Relaxed structures: Al4PAs3

In Al4PAs3, every P atom was replaced by N or Sb. Each began in the structure of Al4PAs3, and the atoms and the lattice relaxed within its symmetry.

Al4PAs3 (I-42m), relaxed in PBEsol (VASP):
{"group": "I-42m", "cell": {"a": 5.628, "c": 11.253}, "sites": [["Al", "8i", 0.2439, 0.2439, 0.1228], ["As", "2b", 0, 0, 0.5], ["As", "4d", 0, 0.5, 0.25], ["P", "2a", 0, 0, 0]]}

Al4PAs3 (I-42m), relaxed in r2SCAN+D3(BJ) (GPAW):
{"group": "I-42m", "cell": {"a": 5.608, "c": 11.212}, "sites": [["Al", "8i", 0.2443, 0.2443, 0.1229], ["As", "2b", 0, 0, 0.5], ["As", "4d", 0, 0.5, 0.25], ["P", "2a", 0, 0, 0]]}

Al4NAs3 (I-42m), relaxed in PBEsol (VASP):
{"group": "I-42m", "cell": {"a": 5.365, "c": 10.494}, "sites": [["Al", "8i", 0.2076, 0.2076, 0.1095], ["As", "2b", 0, 0, 0.5], ["As", "4d", 0, 0.5, 0.25], ["N", "2a", 0, 0, 0]]}

Al4SbAs3 (I-42m), relaxed in PBE (GPAW):
{"group": "I-42m", "cell": {"a": 5.858, "c": 11.696}, "sites": [["Al", "8i", 0.2378, 0.2378, 0.6295], ["As", "2b", 0, 0, 0.5], ["As", "4d", 0, 0.5, 0.25], ["Sb", "2a", 0, 0, 0]]}

Al4SbAs3 (I-42m), relaxed in r2SCAN+D3(BJ) (GPAW):
{"group": "I-42m", "cell": {"a": 5.781, "c": 11.543}, "sites": [["Al", "8i", 0.2375, 0.2375, 0.6296], ["As", "2b", 0, 0, 0.5], ["As", "4d", 0, 0.5, 0.25], ["Sb", "2a", 0, 0, 0]]}
